Relaxed structures: V4W

In V4W, every W atom was replaced by Mn or Nb. Each began in the structure of V4W, and the atoms and the lattice relaxed within its symmetry.

V4Mn (R-3m), relaxed in PBEsol (GPAW):
{"group": "R-3m", "cell": {"a": 4.089, "c": 12.796}, "sites": [["Mn", "3a", 0, 0, 0], ["V", "6c", 0, 0, 0.1956], ["V", "6c", 0, 0, 0.3968]]}

V4Nb (R-3m), relaxed in PBEsol (GPAW):
{"group": "R-3m", "cell": {"a": 4.283, "c": 13.187}, "sites": [["Nb", "3a", 0, 0, 0], ["V", "6c", 0, 0, 0.2004], ["V", "6c", 0, 0, 0.4046]]}

V4Mn (R-3m), held on the lattice of V4W, relaxed in r2SCAN (VASP):
{"group": "R-3m", "cell": {"a": 4.278, "c": 13.083}, "sites": [["Mn", "3a", 0, 0, 0], ["V", "6c", 0, 0, 0.1933], ["V", "6c", 0, 0, 0.3962]]}

V4Mn (R-3m), held on the lattice of V4W, relaxed in PBEsol (GPAW):
{"group": "R-3m", "cell": {"a": 4.249, "c": 13.025}, "sites": [["Mn", "3a", 0, 0, 0], ["V", "6c", 0, 0, 0.1946], ["V", "6c", 0, 0, 0.3968]]}
